Relaxed structures: InGa3Al2As6

One point defect at a time was put into InGa3Al2As6: As vacancy (site 3 of 6); As vacancy (site 6 of 6); As interstitial. The perfect cell has 24 atoms. Its lattice was held, and the atoms relaxed.

A neutral As vacancy (site 3 of 6) in InGa3Al2As6 (P1), 24-atom cell, relaxed in r2SCAN:
23
Lattice="0 -8.122 0 -2.3442 4.061 6.6415 -8.2076 2.0305 -6.6353" pbc="T T T"
Al -8.197 -2.078 -6.619
As -7.757 -4.087 -5.272
As -7.72 -0.013 -5.327
Al -5.466 -4.017 -4.382
Al -5.478 -0.08 -4.333
Ga -9.323 -4.014 -3.306
As -5.204 -6.106 -3.054
As -5.395 -2.057 -2.891
In -2.732 -6.112 -2.206
In -2.84 -2.005 -2.215
As -8.983 2.032 -1.917
Ga -7.16 -2.088 -0.968
Ga -6.64 1.985 -1.039
As -2.301 -4.051 -0.724
As -2.064 -0.011 -0.741
Al -10.168 -2.029 -0.101
As -6.305 -4.101 0.346
As -6.259 -0.056 0.301
Ga -3.812 0.016 1.02
Ga -3.918 -4.087 1.073
As -3.468 -2.03 2.37
As -3.465 2.029 2.424
Ga -1.17 -1.712 3.052

A neutral As vacancy (site 3 of 6) in InGa3Al2As6 (P1), 24-atom cell, relaxed in PBEsol:
23
Lattice="-0.0005 -8.1111 0.0001 -2.3442 4.0553 6.6256 -8.1927 2.0274 -6.614" pbc="T T T"
Al -8.187 -2.08 -6.59
As -7.751 -4.094 -5.253
As -7.704 -0.001 -5.325
Al -5.453 -4.002 -4.368
Al -5.471 -0.089 -4.309
Ga -9.311 -4.015 -3.282
As -5.2 -6.096 -3.043
As -5.411 -2.057 -2.853
In -2.735 -6.109 -2.194
In -2.851 -1.986 -2.205
As -8.965 2.027 -1.895
Ga -6.624 1.975 -1.025
Ga -7.188 -2.096 -0.949
As -2.304 -4.039 -0.731
As -2.028 -0.01 -0.737
Al -10.085 -2.024 -0.153
As -6.242 -0.07 0.301
As -6.303 -4.098 0.352
Ga -3.785 0.017 1.016
Ga -3.915 -4.081 1.066
As -3.475 -2.029 2.368
As -3.471 2.032 2.425
Ga -1.173 -1.692 3.029

A neutral As vacancy (site 6 of 6) in InGa3Al2As6 (P1), 24-atom cell, spin-polarized, relaxed in r2SCAN:
23
Lattice="0 -8.122 0 -2.3442 4.061 6.6415 -8.2076 2.0305 -6.6353" pbc="T T T"
Al -7.956 -2.262 -6.405
As -7.784 -0.055 -5.207
Al -5.952 -3.831 -4.585
Ga -9.082 -4.074 -3.43
Ga -9.371 0.042 -3.275
As -5.304 -5.893 -3.183
As -5.228 -1.973 -3.071
In -2.813 -6.014 -2.27
As -8.968 -2.014 -1.928
As -8.994 2.043 -1.88
Ga -6.656 2.045 -1.122
Ga -6.642 -1.959 -1.032
As -2.41 0.004 -0.753
As -2.13 -4.146 -0.599
As -6.223 -4.039 0.287
As -6.345 0.073 0.357
Ga -3.87 -4.096 1.114
Ga -3.958 0.014 1.159
Al -7.797 4.16 2.228
As -3.446 -2.038 2.415
As -3.322 2.018 2.438
In -5.038 1.91 4.423
Al -2.431 3.689 6.421

A neutral As vacancy (site 6 of 6) in InGa3Al2As6 (P1), 24-atom cell, spin-polarized, relaxed in PBEsol:
23
Lattice="-0.0005 -8.1111 0.0001 -2.3442 4.0553 6.6256 -8.1927 2.0274 -6.614" pbc="T T T"
Al -7.937 -2.289 -6.372
As -7.773 -0.069 -5.19
Al -5.985 -3.825 -4.568
Ga -9.036 -4.063 -3.432
Ga -9.353 0.047 -3.261
As -5.307 -5.878 -3.174
As -5.21 -1.979 -3.054
As -8.944 -2.012 -1.927
As -8.986 2.05 -1.873
Ga -6.651 2.034 -1.112
Ga -6.625 -1.954 -1.017
As -2.425 0.013 -0.758
As -2.12 -4.142 -0.596
As -6.217 -4.04 0.288
As -6.354 0.074 0.379
Ga -3.87 -4.092 1.109
Ga -3.962 0.016 1.163
Al -7.783 4.15 2.232
As -3.443 -2.037 2.406
As -3.293 2.018 2.428
In -5.16 -1.939 4.351
In -5.009 1.907 4.412
Al -2.433 3.696 6.409

A neutral As interstitial in InGa3Al2As6 (P1), 24-atom cell, spin-polarized, relaxed in r2SCAN:
25
Lattice="0 -8.122 0 -2.3442 4.061 6.6415 -8.2076 2.0305 -6.6353" pbc="T T T"
Al -8.13 -6.051 -6.54
As -7.713 -4.036 -5.179
As -7.849 0.059 -5.151
Al -5.443 -4.047 -4.35
Al -5.602 -0.029 -4.267
Ga -9.216 -4.053 -3.206
As -5.047 -6.122 -3.11
As -5.176 -2.026 -2.962
In -2.708 -2.083 -2.049
As -9.141 -1.888 -1.986
As -8.803 2.041 -1.878
Ga -6.867 -1.786 -1.145
Ga -6.473 1.952 -1.099
As -1.913 -4.11 -0.637
As -2.242 0 -0.622
As -4.937 -4.266 -0.471
As -7.142 -3.834 0.149
Al -10.217 2.084 0.123
As -6.206 0.041 0.381
Ga -3.865 -0.048 1.146
Ga -3.403 -4.296 1.318
As -3.463 -2.097 2.401
As -3.31 1.839 2.635
Ga -1.245 -1.908 3.312
In -4.968 -2.037 4.494

A neutral As interstitial in InGa3Al2As6 (P1), 24-atom cell, spin-polarized, relaxed in PBEsol:
25
Lattice="-0.0005 -8.1111 0.0001 -2.3442 4.0553 6.6256 -8.1927 2.0274 -6.614" pbc="T T T"
Al -8.083 -6.044 -6.519
As -7.694 -4.019 -5.168
As -7.823 0.068 -5.117
Al -5.426 -4.041 -4.331
Al -5.558 -0.042 -4.254
Ga -9.194 -4.036 -3.201
As -5.017 -6.114 -3.096
As -5.142 -2.034 -2.932
In -2.612 -6.065 -2.106
In -2.685 -2.077 -2.02
As -9.115 -1.878 -1.99
As -8.797 2.035 -1.891
Ga -6.84 -1.794 -1.136
Ga -6.471 1.925 -1.109
As -1.925 -4.09 -0.586
As -2.218 0.009 -0.608
As -4.948 -4.239 -0.519
As -7.219 -3.886 0.089
Al -10.181 2.102 0.128
As -6.191 0.032 0.386
Ga -3.856 -0.047 1.145
Ga -3.462 -4.296 1.33
As -3.492 -2.096 2.402
As -3.311 1.827 2.643
Ga -1.27 -1.903 3.288
